Trigonal EuTl3Si7 from first principles

The starting structure is that of CaIr3Si7 (R-3c), with Ca replaced by Eu, and Ir replaced by Tl.

Method
VASP relaxed the atoms and the lattice in PBE+U, with PBE PAW potentials (Si, Eu, Tl_d), a 520 eV cutoff, Gaussian smearing of 0.1 eV, U = 6 eV on Eu f and 3×3×3 k-points along the computed cell's own vectors. The spins are collinear and spin–orbit coupling is left out, so no moment has an orbital part. An atom's moment is the part within a sphere round it, so the atoms' moments needn't add up to the cell's. In a test, a search of spin orders like the one below ended with antiparallel spins for three in four known antiferromagnets, and with parallel ones for seven in eight ferromagnets.

Computing times, on virtual CPUs of a shared Intel Xeon server
Method | k-points | Work | Runs | Total CPU time
PBE+U (VASP) | 3×3×3 | 1 cell of 22 atoms, relaxed | 5 | 3.9 h
A total includes any relaxation, mostly from another method's geometry, and further runs for band edges, spin states, other properties or references, whose cells and meshes can differ.

A machine-learned potential finds that the relaxed structure, once disturbed, distorts and gains about 163 meV per atom or more. The atoms moved far, or the cell changed much in shape, as it relaxed. So its bonds may not be those of the starting structure. The PBE+U formation energy is against the pure elements, each relaxed by the same method, and has no fitted corrections. In a test on known compounds, such values lay typically 0.05 eV per atom from measured enthalpies, and over 0.18 in one case of ten.

Results
Net spin moment of the 22-atom cell: PBE+U gives 15.59 μB
Formation energy: PBE+U gives 0.402 eV/atom
Volume: PBE+U gives 27.20 Å³ per atom

In PBE+U the state given has parallel spins, and no gap or one of under 0.1 eV. Its spins started with sizes of 7 μB on Eu. The crystal was first relaxed from a start with parallel spins, and one other pattern of signs was then tried at that geometry. The first state is the one given. The other had antiparallel spins that cancel, and lay 29 meV per atom of Eu above it. An order that wasn't tried may lie lower. The relaxation kept the symmetry of the atoms and their starting spins. Any distortions of under 0.02 Å were then averaged out.

As the formation energy is positive, the crystal is unstable against its elements in this method.

Structure
The crystal is trigonal (R-3c). Its 22-atom cell in POSCAR format:
EuTl3Si7
1.0
5.2402 3.0254 6.2901
-5.2402 3.0254 6.2901
0 -6.0508 6.2901
Si Eu Tl
14 2 6
Direct
0.651 0.507 0.7847
0.507 0.7847 0.651
0.7847 0.651 0.507
0.151 0.2847 0.007
0.2847 0.007 0.151
0.007 0.151 0.2847
0.349 0.493 0.2153
0.493 0.2153 0.349
0.2153 0.349 0.493
0.849 0.7153 0.993
0.7153 0.993 0.849
0.993 0.849 0.7153
0.75 0.75 0.75
0.25 0.25 0.25
0 0 0
0.5 0.5 0.5
0.75 0.3997 0.1003
0.3997 0.1003 0.75
0.1003 0.75 0.3997
0.25 0.6003 0.8997
0.6003 0.8997 0.25
0.8997 0.25 0.6003

Spin moments in μB, in the same order of atoms:
PBE+U: 0.02 0.02 0.02 0.02 0.02 0.02 0.02 0.02 0.02 0.02 0.02 0.02 −0.01 −0.01 6.78 6.78 0.01 0.01 0.01 0.01 0.01 0.01